Relaxed structures: Pb7S6Te

In Pb7S6Te, every Pb atom was replaced by Ge, Cd, Sn or Hg. Each began in the structure of Pb7S6Te, and the atoms and the lattice relaxed within its symmetry.

Pb7S6Te (R-3m), relaxed in PBEsol (Quantum ESPRESSO):
{"group": "R-3m", "cell": {"a": 4.224, "c": 72.377}, "sites": [["Pb", "3a", 0, 0, 0], ["Pb", "6c", 0, 0, 0.1387], ["Pb", "6c", 0, 0, 0.287], ["Pb", "6c", 0, 0, 0.4259], ["S", "6c", 0, 0, 0.0695], ["S", "6c", 0, 0, 0.2175], ["S", "6c", 0, 0, 0.3565], ["Te", "3b", 0, 0, 0.5]]}

Ge7S6Te (R-3m), unstable to distortion according to a learned potential, relaxed in PBEsol (Quantum ESPRESSO):
{"group": "R-3m", "cell": {"a": 3.837, "c": 65.551}, "sites": [["Ge", "3a", 0, 0, 0], ["Ge", "6c", 0, 0, 0.1384], ["Ge", "6c", 0, 0, 0.2871], ["Ge", "6c", 0, 0, 0.4258], ["S", "6c", 0, 0, 0.0694], ["S", "6c", 0, 0, 0.2179], ["S", "6c", 0, 0, 0.3565], ["Te", "3b", 0, 0, 0.5]]}

Cd7S6Te (R-3m), relaxed in PBEsol (Quantum ESPRESSO):
{"group": "R-3m", "cell": {"a": 3.851, "c": 67.166}, "sites": [["Cd", "3a", 0, 0, 0], ["Cd", "6c", 0, 0, 0.1371], ["Cd", "6c", 0, 0, 0.2877], ["Cd", "6c", 0, 0, 0.4247], ["S", "6c", 0, 0, 0.069], ["S", "6c", 0, 0, 0.2182], ["S", "6c", 0, 0, 0.3563], ["Te", "3b", 0, 0, 0.5]]}

Sn7S6Te (R-3m), unstable to distortion according to a learned potential, relaxed in PBEsol (Quantum ESPRESSO):
{"group": "R-3m", "cell": {"a": 4.117, "c": 70.27}, "sites": [["S", "6c", 0, 0, 0.0695], ["S", "6c", 0, 0, 0.2177], ["S", "6c", 0, 0, 0.3565], ["Sn", "3a", 0, 0, 0], ["Sn", "6c", 0, 0, 0.1385], ["Sn", "6c", 0, 0, 0.287], ["Sn", "6c", 0, 0, 0.4258], ["Te", "3b", 0, 0, 0.5]]}

Hg7S6Te (R-3m), unstable to distortion according to a learned potential, relaxed in PBEsol (Quantum ESPRESSO):
{"group": "R-3m", "cell": {"a": 3.902, "c": 67.621}, "sites": [["Hg", "3a", 0, 0, 0], ["Hg", "6c", 0, 0, 0.1378], ["Hg", "6c", 0, 0, 0.2875], ["Hg", "6c", 0, 0, 0.4249], ["S", "6c", 0, 0, 0.0693], ["S", "6c", 0, 0, 0.2177], ["S", "6c", 0, 0, 0.3564], ["Te", "3b", 0, 0, 0.5]]}

Sn7S6Te (R-3m), held on the lattice of Pb7S6Te, relaxed in r2SCAN (VASP):
{"group": "R-3m", "cell": {"a": 4.28, "c": 73.349}, "sites": [["S", "6c", 0, 0, 0.0696], ["S", "6c", 0, 0, 0.2175], ["S", "6c", 0, 0, 0.3565], ["Sn", "3a", 0, 0, 0], ["Sn", "6c", 0, 0, 0.1388], ["Sn", "6c", 0, 0, 0.287], ["Sn", "6c", 0, 0, 0.426], ["Te", "3b", 0, 0, 0.5]]}

Sn7S6Te (R-3m), held on the lattice of Pb7S6Te, relaxed in PBEsol (Quantum ESPRESSO):
{"group": "R-3m", "cell": {"a": 4.224, "c": 72.375}, "sites": [["S", "6c", 0, 0, 0.0696], ["S", "6c", 0, 0, 0.2176], ["S", "6c", 0, 0, 0.3565], ["Sn", "3a", 0, 0, 0], ["Sn", "6c", 0, 0, 0.1387], ["Sn", "6c", 0, 0, 0.287], ["Sn", "6c", 0, 0, 0.426], ["Te", "3b", 0, 0, 0.5]]}
